Relaxed structures: MnBAsO

In MnBAsO, every As atom was replaced by Sb or Bi. Each began in the structure of MnBAsO, and the atoms and the lattice relaxed within its symmetry.

MnBSbO (Pmc21), held on the lattice of MnBAsO, spin-polarized, relaxed in PBEsol:
{"group": "Pmc2_1", "cell": {"a": 3.02, "b": 8.046, "c": 4.363}, "sites": [["B", "2b", 0.5, 0.4253, 0.371], ["Mn", "2a", 0, 0.074, 0.0286], ["O", "2b", 0.5, 0.4348, 0.0534], ["Sb", "2a", 0, 0.2346, 0.5393]]}
